Relaxed structures: V2Ru3Ir3

One point defect at a time was put into V2Ru3Ir3: Ir-on-V antisite (site 2 of 2); Ru vacancy; V-on-Ru antisite. The perfect cell has 24 atoms. Its lattice was held, and the atoms relaxed.

A neutral Ir-on-V antisite (site 2 of 2) in V2Ru3Ir3 (P-6m2), 24-atom cell, relaxed in r2SCAN:
{"group": "R32", "cell": {"a": 9.373, "c": 12.866}, "sites": [["Ir", "3a", 0, 0, 0], ["Ir", "9d", 0, 0.5019, 0], ["Ir", "18f", 0.0021, 0.5017, 0.334], ["Ru", "9e", 0, 0.1647, 0.5], ["Ru", "18f", 0, 0.1637, 0.8332], ["V", "6c", 0, 0, 0.3396], ["V", "9e", 0, 0.6676, 0.5]]}

A neutral Ir-on-V antisite (site 2 of 2) in V2Ru3Ir3 (P-6m2), 24-atom cell, relaxed in PBEsol:
{"group": "R32", "cell": {"a": 9.329, "c": 12.818}, "sites": [["Ir", "3a", 0, 0, 0], ["Ir", "9d", 0, 0.5015, 0], ["Ir", "18f", 0.0021, 0.5017, 0.3339], ["Ru", "9e", 0, 0.1647, 0.5], ["Ru", "18f", 0.0001, 0.1641, 0.8332], ["V", "6c", 0, 0, 0.3384], ["V", "9e", 0, 0.6675, 0.5]]}

A neutral Ru vacancy in V2Ru3Ir3 (P-6m2), 24-atom cell, relaxed in r2SCAN:
23
Lattice="2.7058 4.6865 -4.2885 2.7058 -4.6865 -4.2885 -5.4116 0 -4.2885" pbc="T T T"
Ir -0.038 -1.57 -10.68
Ru 1.353 -2.329 -8.584
V 0.046 0.027 -8.584
Ru 2.676 -0.019 -8.595
Ru -1.352 2.379 -8.559
V -2.706 4.634 -8.57
V 2.728 -1.566 -6.597
Ir -1.365 -3.868 -6.475
Ir -0.019 -1.56 -6.462
Ir 1.364 -3.889 -6.419
Ir -4.069 0.796 -6.403
Ir -1.362 0.764 -6.447
Ir 1.335 0.772 -6.432
Ir 4.059 0.781 -6.433
V 0.037 3.103 -6.433
V -2.691 -1.579 -6.268
Ru -1.342 -2.323 -4.282
Ru 1.419 -2.282 -4.286
Ru 2.685 -0.088 -4.291
Ru -2.718 -0.007 -4.282
V -0.005 0.003 -4.289
Ru 1.341 2.324 -4.295
Ir -0.001 -1.542 -2.145

A neutral Ru vacancy in V2Ru3Ir3 (P-6m2), 24-atom cell, relaxed in PBEsol:
23
Lattice="2.6929 4.6643 -4.2728 2.6929 -4.6643 -4.2728 -5.3858 0 -4.2728" pbc="T T T"
Ir -1.341 0.774 -10.682
Ir -0.034 -1.565 -10.644
V 0.038 0.029 -8.554
Ru 2.665 -0.019 -8.558
Ru 1.344 -2.314 -8.549
Ru -1.344 2.366 -8.533
V 2.713 -1.556 -6.509
Ir -1.355 -3.852 -6.447
Ir 1.357 -3.876 -6.408
Ir -0.018 -1.553 -6.438
Ir -4.05 0.792 -6.38
Ir -1.35 0.763 -6.411
Ir 1.332 0.771 -6.409
V 0.033 3.091 -6.409
V -2.682 -1.572 -6.309
Ru -1.342 -2.312 -4.268
Ru 1.396 -2.291 -4.275
Ru 2.682 -0.063 -4.27
Ru -2.71 -0.007 -4.269
V 0.018 -0.01 -4.273
Ru 1.331 2.318 -4.278
V 2.687 4.616 -4.264
Ir -0.002 -1.539 -2.136

A neutral V-on-Ru antisite in V2Ru3Ir3 (P-6m2), 24-atom cell, relaxed in r2SCAN:
24
Lattice="2.7058 4.6865 -4.2885 2.7058 -4.6865 -4.2885 -5.4116 0 -4.2885" pbc="T T T"
Ir -0.037 -1.541 -10.681
V -1.415 -2.308 -8.577
Ru -2.62 -0.104 -8.578
Ru 2.706 -0.012 -8.59
V 0.031 0.074 -8.565
Ru -1.343 2.349 -8.564
Ru 1.352 2.335 -8.58
V 2.689 -1.551 -6.671
Ir -1.39 -3.884 -6.473
Ir -0.016 -1.555 -6.443
Ir -1.346 0.773 -6.432
Ir 1.343 0.76 -6.405
Ir 4.051 0.786 -6.433
V -0.012 3.132 -6.433
V -2.724 -1.553 -6.195
Ru 1.486 -2.365 -4.287
Ru -2.694 -0.011 -4.276
V -0.043 0.025 -4.289
Ru -1.337 2.339 -4.301
Ru 1.36 2.349 -4.286
V 2.657 4.623 -4.301
Ir 0.013 -1.544 -2.172
Ir -1.342 0.779 -2.145
Ir 1.338 0.791 -2.134

A neutral V-on-Ru antisite in V2Ru3Ir3 (P-6m2), 24-atom cell, relaxed in PBEsol:
24
Lattice="2.6929 4.6643 -4.2728 2.6929 -4.6643 -4.2728 -5.3858 0 -4.2728" pbc="T T T"
Ir -0.033 -1.536 -10.644
Ru 2.693 -0.013 -8.555
Ru 1.346 2.324 -8.554
V -1.391 -2.306 -8.546
Ru -2.625 -0.088 -8.549
V 0.024 0.066 -8.532
Ru -1.336 2.339 -8.536
V 2.679 -1.543 -6.606
Ir -1.379 -3.868 -6.447
Ir -0.016 -1.548 -6.423
Ir -1.343 0.769 -6.409
Ir 1.336 0.761 -6.386
Ir 4.034 0.78 -6.409
V -0.008 3.114 -6.409
V -2.71 -1.549 -6.213
Ru 1.456 -2.347 -4.27
Ru -2.681 -0.014 -4.262
V -0.03 0.017 -4.273
Ru -1.328 2.329 -4.283
Ru 1.353 2.336 -4.265
V 2.647 4.611 -4.287
Ir 0.009 -1.538 -2.159
Ir -1.338 0.778 -2.136
Ir 1.332 0.788 -2.123
